Relaxed structures: LaVO4

In LaVO4, one V atom in 6 was replaced by Ru, Ir or Bi. All runs used one cell of 36 atoms, in which the atoms and the lattice relaxed.

Ru substituting for V in LaVO4 (I41/amd), 1 in 6, spin-polarized, relaxed in r2SCAN (VASP):
{"group": "I-4m2", "cell": {"a": 7.473, "c": 19.757}, "sites": [["La", "2b", 0, 0, 0.5], ["La", "2c", 0, 0.5, 0.25], ["La", "4e", 0, 0, 0.166], ["La", "4f", 0, 0.5, 0.5809], ["O", "8i", 0, 0.1768, 0.2778], ["O", "8i", 0, 0.1771, 0.6111], ["O", "8i", 0, 0.1772, 0.9449], ["O", "8i", 0, 0.3195, 0.8116], ["O", "8i", 0, 0.3225, 0.4713], ["O", "8i", 0, 0.323, 0.1393], ["Ru", "2d", 0, 0.5, 0.75], ["V", "2a", 0, 0, 0], ["V", "4e", 0, 0, 0.3335], ["V", "4f", 0, 0.5, 0.0841]]}

Ru substituting for V in LaVO4 (I41/amd), 1 in 6, spin-polarized, relaxed in PBEsol (VASP):
{"group": "I-4m2", "cell": {"a": 7.439, "c": 19.581}, "sites": [["La", "2b", 0, 0, 0.5], ["La", "2c", 0, 0.5, 0.25], ["La", "4e", 0, 0, 0.1661], ["La", "4f", 0, 0.5, 0.5808], ["O", "8i", 0, 0.1772, 0.2772], ["O", "8i", 0, 0.1775, 0.6106], ["O", "8i", 0, 0.1775, 0.9443], ["O", "8i", 0, 0.3194, 0.812], ["O", "8i", 0, 0.3221, 0.4718], ["O", "8i", 0, 0.3226, 0.1399], ["Ru", "2d", 0, 0.5, 0.75], ["V", "2a", 0, 0, 0], ["V", "4e", 0, 0, 0.3335], ["V", "4f", 0, 0.5, 0.0841]]}

Ru substituting for V in LaVO4 (I41/amd), 1 in 6, spin-polarized, relaxed in MS-B86bl (VASP):
{"group": "I-4m2", "cell": {"a": 7.55, "c": 19.781}, "sites": [["La", "2b", 0, 0, 0.5], ["La", "2c", 0, 0.5, 0.25], ["La", "4e", 0, 0, 0.1661], ["La", "4f", 0, 0.5, 0.581], ["O", "8i", 0, 0.1761, 0.2775], ["O", "8i", 0, 0.1762, 0.6107], ["O", "8i", 0, 0.1765, 0.9445], ["O", "8i", 0, 0.3203, 0.8118], ["O", "8i", 0, 0.3233, 0.4717], ["O", "8i", 0, 0.3237, 0.1396], ["Ru", "2d", 0, 0.5, 0.75], ["V", "2a", 0, 0, 0], ["V", "4e", 0, 0, 0.3336], ["V", "4f", 0, 0.5, 0.0841]]}

Ir substituting for V in LaVO4 (I41/amd), 1 in 6, relaxed in r2SCAN (VASP):
{"group": "I-4m2", "cell": {"a": 7.475, "c": 19.828}, "sites": [["Ir", "2d", 0, 0.5, 0.75], ["La", "2b", 0, 0, 0.5], ["La", "2c", 0, 0.5, 0.25], ["La", "4e", 0, 0, 0.1661], ["La", "4f", 0, 0.5, 0.5794], ["O", "8i", 0, 0.1766, 0.278], ["O", "8i", 0, 0.1766, 0.6108], ["O", "8i", 0, 0.177, 0.945], ["O", "8i", 0, 0.3203, 0.8145], ["O", "8i", 0, 0.3224, 0.4704], ["O", "8i", 0, 0.323, 0.1397], ["V", "2a", 0, 0, 0], ["V", "4e", 0, 0, 0.3338], ["V", "4f", 0, 0.5, 0.0848]]}

Ir substituting for V in LaVO4 (I41/amd), 1 in 6, relaxed in PBEsol (VASP):
{"group": "I-4m2", "cell": {"a": 7.44, "c": 19.662}, "sites": [["Ir", "2d", 0, 0.5, 0.75], ["La", "2b", 0, 0, 0.5], ["La", "2c", 0, 0.5, 0.25], ["La", "4e", 0, 0, 0.1662], ["La", "4f", 0, 0.5, 0.5792], ["O", "8i", 0, 0.1769, 0.2774], ["O", "8i", 0, 0.1769, 0.6102], ["O", "8i", 0, 0.1773, 0.9444], ["O", "8i", 0, 0.3208, 0.8154], ["O", "8i", 0, 0.322, 0.4708], ["O", "8i", 0, 0.3225, 0.1404], ["V", "2a", 0, 0, 0], ["V", "4e", 0, 0, 0.3339], ["V", "4f", 0, 0.5, 0.0849]]}

Bi substituting for V in LaVO4 (I41/amd), 1 in 6, relaxed in r2SCAN (VASP):
{"group": "I-4m2", "cell": {"a": 7.507, "c": 19.955}, "sites": [["Bi", "2d", 0, 0.5, 0.75], ["La", "2b", 0, 0, 0.5], ["La", "2c", 0, 0.5, 0.25], ["La", "4e", 0, 0, 0.1645], ["La", "4f", 0, 0.5, 0.577], ["O", "8i", 0, 0.1763, 0.2786], ["O", "8i", 0, 0.1766, 0.611], ["O", "8i", 0, 0.1774, 0.946], ["O", "8i", 0, 0.3094, 0.8183], ["O", "8i", 0, 0.3227, 0.4697], ["O", "8i", 0, 0.3242, 0.14], ["V", "2a", 0, 0, 0], ["V", "4e", 0, 0, 0.334], ["V", "4f", 0, 0.5, 0.0854]]}

Bi substituting for V in LaVO4 (I41/amd), 1 in 6, relaxed in PBEsol (VASP):
{"group": "I-4m2", "cell": {"a": 7.474, "c": 19.787}, "sites": [["Bi", "2d", 0, 0.5, 0.75], ["La", "2b", 0, 0, 0.5], ["La", "2c", 0, 0.5, 0.25], ["La", "4e", 0, 0, 0.1648], ["La", "4f", 0, 0.5, 0.5767], ["O", "8i", 0, 0.1766, 0.2781], ["O", "8i", 0, 0.1769, 0.6103], ["O", "8i", 0, 0.1777, 0.9455], ["O", "8i", 0, 0.3089, 0.8193], ["O", "8i", 0, 0.3222, 0.4699], ["O", "8i", 0, 0.3238, 0.1408], ["V", "2a", 0, 0, 0], ["V", "4e", 0, 0, 0.3341], ["V", "4f", 0, 0.5, 0.0856]]}
